Relaxed structures: V2CoGa

In V2CoGa, every Ga atom was replaced by Al, In or Sn. Each began in the structure of V2CoGa, and the atoms and the lattice relaxed within its symmetry.

V2CoGa (Immm), relaxed in PBEsol (VASP):
{"group": "Immm", "cell": {"a": 2.99, "b": 3.882, "c": 8.353}, "sites": [["Co", "2b", 0, 0.5, 0.5], ["Ga", "2d", 0, 0.5, 0], ["V", "4i", 0, 0, 0.2419]]}

V2CoAl (Immm), relaxed in PBEsol (VASP):
{"group": "Immm", "cell": {"a": 2.9, "b": 3.94, "c": 8.507}, "sites": [["Al", "2d", 0, 0.5, 0], ["Co", "2b", 0, 0.5, 0.5], ["V", "4i", 0, 0, 0.2404]]}

V2CoIn (Immm), relaxed in PBEsol (VASP):
{"group": "Immm", "cell": {"a": 3.105, "b": 4.072, "c": 8.659}, "sites": [["Co", "2b", 0, 0.5, 0.5], ["In", "2d", 0, 0.5, 0], ["V", "4i", 0, 0, 0.2355]]}

V2CoSn (Immm), unstable to distortion according to a learned potential, relaxed in PBEsol (VASP):
{"group": "Immm", "cell": {"a": 3.245, "b": 3.974, "c": 8.492}, "sites": [["Co", "2b", 0, 0.5, 0.5], ["Sn", "2d", 0, 0.5, 0], ["V", "4i", 0, 0, 0.2401]]}

V2CoSn (Immm), held on the lattice of V2CoGa, relaxed in r2SCAN (VASP):
{"group": "Immm", "cell": {"a": 3.003, "b": 3.928, "c": 8.367}, "sites": [["Co", "2b", 0, 0.5, 0.5], ["Sn", "2d", 0, 0.5, 0], ["V", "4i", 0, 0, 0.2396]]}

V2CoSn (Immm), held on the lattice of V2CoGa, relaxed in PBEsol (VASP):
{"group": "Immm", "cell": {"a": 2.99, "b": 3.881, "c": 8.352}, "sites": [["Co", "2b", 0, 0.5, 0.5], ["Sn", "2d", 0, 0.5, 0], ["V", "4i", 0, 0, 0.2404]]}
